Relaxed structures: AlPO4

In AlPO4, every P atom was replaced by N or As. Each began in the structure of AlPO4, and the atoms and the lattice relaxed within its symmetry.

AlNO4 (I-4), relaxed in PBE (VASP):
{"group": "I-4", "cell": {"a": 4.576, "c": 6.501}, "sites": [["Al", "2a", 0, 0, 0], ["N", "2c", 0, 0.5, 0.25], ["O", "8g", 0.1586, 0.3054, 0.1317]]}

AlAsO4 (I-4), relaxed in PBE (VASP):
{"group": "I-4", "cell": {"a": 5.177, "c": 7.634}, "sites": [["Al", "2a", 0, 0, 0], ["As", "2c", 0, 0.5, 0.25], ["O", "8g", 0.1258, 0.2573, 0.1254]]}

AlAsO4 (I-4), held on the lattice of AlPO4, relaxed in PBE (VASP):
{"group": "I-4", "cell": {"a": 5.095, "c": 7.457}, "sites": [["Al", "2a", 0, 0, 0], ["As", "2c", 0, 0.5, 0.25], ["O", "8g", 0.1406, 0.2581, 0.1245]]}
